Relaxed structures: SnGe

The crystal structure of SnGe at 6 GPa was changed from zinc blende to wurtzite or NiAs type. The composition was held, and the atoms and the lattice relaxed at 6 GPa within each structure's symmetry.

SnGe (P63mc), at 6 GPa, relaxed in PBE:
{"group": "P6_3mc", "cell": {"a": 4.233, "c": 6.974}, "sites": [["Ge", "2b", "1/3", "2/3", 0.0006], ["Sn", "2b", "1/3", "2/3", 0.3744]]}

SnGe (P63/mmc), at 6 GPa, relaxed in PBE:
{"group": "P6_3/mmc", "cell": {"a": 3.803, "c": 7.201}, "sites": [["Ge", "2c", "1/3", "2/3", 0.25], ["Sn", "2a", 0, 0, 0]]}
